Relaxed structures: PtAgF4

In PtAgF4, one Pt atom in 4 was replaced by Co, Rh or Ir. All runs used one cell of 24 atoms, in which the atoms and the lattice relaxed.

PtAgF4 (Fmmm), relaxed in PBEsol:
{"group": "Fmmm", "cell": {"a": 7.999, "b": 8.007, "c": 10.537}, "sites": [["Ag", "8f", 0.25, 0.25, 0.25], ["F", "16m", 0, 0.1749, 0.1269], ["F", "16n", 0.1752, 0, 0.3733], ["Pt", "4a", 0, 0, 0], ["Pt", "4b", 0, 0, 0.5]]}

Co substituting for Pt in PtAgF4 (Fmmm), 1 in 4, spin-polarized, relaxed in PBEsol:
{"group": "Cmmm", "cell": {"a": 8.009, "b": 10.442, "c": 7.95}, "sites": [["Ag", "8m", 0.25, 0.25, 0.2531], ["Co", "2d", 0, 0, 0.5], ["F", "8n", 0, 0.1191, 0.3418], ["F", "8n", 0, 0.3716, 0.1761], ["F", "8p", 0.174, 0.1287, 0], ["F", "8q", 0.1767, 0.3724, 0.5], ["Pt", "2a", 0, 0, 0], ["Pt", "2b", 0, 0.5, 0], ["Pt", "2c", 0, 0.5, 0.5]]}

Co substituting for Pt in PtAgF4 (Fmmm), 1 in 4, spin-polarized, relaxed in HSE06 (doubtful: it relaxed to a cell whose proportions differ from the given one's by over 8%):
{"group": "Cmmm", "cell": {"a": 8.094, "b": 11.246, "c": 7.815}, "sites": [["Ag", "8m", 0.25, 0.25, 0.255], ["Co", "2d", 0, 0, 0.5], ["F", "8n", 0, 0.1088, 0.3357], ["F", "8n", 0, 0.3838, 0.1837], ["F", "8p", 0.1794, 0.1152, 0], ["F", "8q", 0.177, 0.3825, 0.5], ["Pt", "2a", 0, 0, 0], ["Pt", "2b", 0, 0.5, 0], ["Pt", "2c", 0, 0.5, 0.5]]}

Co substituting for Pt in PtAgF4 (Fmmm), 1 in 4, spin-polarized, relaxed in HISS (doubtful: it relaxed to a cell whose proportions differ from the given one's by over 8%):
{"group": "Cmmm", "cell": {"a": 8.016, "b": 11.247, "c": 7.753}, "sites": [["Ag", "8m", 0.25, 0.25, 0.2549], ["Co", "2d", 0, 0, 0.5], ["F", "8n", 0, 0.1082, 0.3348], ["F", "8n", 0, 0.3843, 0.1845], ["F", "8p", 0.1804, 0.1148, 0], ["F", "8q", 0.1779, 0.3832, 0.5], ["Pt", "2a", 0, 0, 0], ["Pt", "2b", 0, 0.5, 0], ["Pt", "2c", 0, 0.5, 0.5]]}

Rh substituting for Pt in PtAgF4 (Fmmm), 1 in 4, spin-polarized, relaxed in PBEsol:
{"group": "Cmmm", "cell": {"a": 7.858, "b": 10.57, "c": 8.082}, "sites": [["Ag", "8m", 0.25, 0.25, 0.2501], ["F", "8n", 0, 0.1273, 0.3306], ["F", "8n", 0, 0.3736, 0.1741], ["F", "8p", 0.1762, 0.1275, 0], ["F", "8q", 0.1848, 0.3774, 0.5], ["Pt", "2a", 0, 0, 0], ["Pt", "2b", 0, 0.5, 0], ["Pt", "2c", 0, 0.5, 0.5], ["Rh", "2d", 0, 0, 0.5]]}

Rh substituting for Pt in PtAgF4 (Fmmm), 1 in 4, spin-polarized, relaxed in HSE06 (doubtful: it relaxed to a cell whose proportions differ from the given one's by over 8%):
{"group": "Cmmm", "cell": {"a": 7.991, "b": 11.322, "c": 7.939}, "sites": [["Ag", "8m", 0.25, 0.25, 0.2525], ["F", "8n", 0, 0.1169, 0.3246], ["F", "8n", 0, 0.3851, 0.1822], ["F", "8p", 0.182, 0.1138, 0], ["F", "8q", 0.1812, 0.385, 0.5], ["Pt", "2a", 0, 0, 0], ["Pt", "2b", 0, 0.5, 0], ["Pt", "2c", 0, 0.5, 0.5], ["Rh", "2d", 0, 0, 0.5]]}

Rh substituting for Pt in PtAgF4 (Fmmm), 1 in 4, spin-polarized, relaxed in HISS (doubtful):
{"group": "Cmmm", "cell": {"a": 7.907, "b": 11.326, "c": 7.869}, "sites": [["Ag", "8m", 0.25, 0.25, 0.2518], ["F", "8n", 0, 0.1155, 0.3227], ["F", "8n", 0, 0.3858, 0.1835], ["F", "8p", 0.1829, 0.1137, 0], ["F", "8q", 0.1825, 0.3857, 0.5], ["Pt", "2a", 0, 0, 0], ["Pt", "2b", 0, 0.5, 0], ["Pt", "2c", 0, 0.5, 0.5], ["Rh", "2d", 0, 0, 0.5]]}

Ir substituting for Pt in PtAgF4 (Fmmm), 1 in 4, spin-polarized, relaxed in PBEsol:
{"group": "Cmmm", "cell": {"a": 7.993, "b": 10.534, "c": 8.126}, "sites": [["Ag", "8m", 0.25, 0.25, 0.2461], ["F", "8n", 0, 0.1279, 0.335], ["F", "8n", 0, 0.3722, 0.1724], ["F", "8p", 0.1735, 0.128, 0], ["F", "8q", 0.1783, 0.3743, 0.5], ["Ir", "2d", 0, 0, 0.5], ["Pt", "2a", 0, 0, 0], ["Pt", "2b", 0, 0.5, 0], ["Pt", "2c", 0, 0.5, 0.5]]}

Ir substituting for Pt in PtAgF4 (Fmmm), 1 in 4, spin-polarized, relaxed in HSE06 (doubtful: it relaxed to a cell whose proportions differ from the given one's by over 8%):
{"group": "Cmmm", "cell": {"a": 7.956, "b": 11.333, "c": 7.961}, "sites": [["Ag", "8m", 0.25, 0.25, 0.2489], ["F", "8n", 0, 0.1149, 0.3202], ["F", "8n", 0, 0.3855, 0.1822], ["F", "8p", 0.1825, 0.1144, 0], ["F", "8q", 0.1809, 0.3839, 0.5], ["Ir", "2d", 0, 0, 0.5], ["Pt", "2a", 0, 0, 0], ["Pt", "2b", 0, 0.5, 0], ["Pt", "2c", 0, 0.5, 0.5]]}

Ir substituting for Pt in PtAgF4 (Fmmm), 1 in 4, spin-polarized, relaxed in HISS (doubtful: it relaxed to a cell whose proportions differ from the given one's by over 8%):
{"group": "Cmmm", "cell": {"a": 7.873, "b": 11.347, "c": 7.885}, "sites": [["Ag", "8m", 0.25, 0.25, 0.2494], ["F", "8n", 0, 0.114, 0.317], ["F", "8n", 0, 0.3865, 0.1836], ["F", "8p", 0.1837, 0.1138, 0], ["F", "8q", 0.1823, 0.3847, 0.5], ["Ir", "2d", 0, 0, 0.5], ["Pt", "2a", 0, 0, 0], ["Pt", "2b", 0, 0.5, 0], ["Pt", "2c", 0, 0.5, 0.5]]}
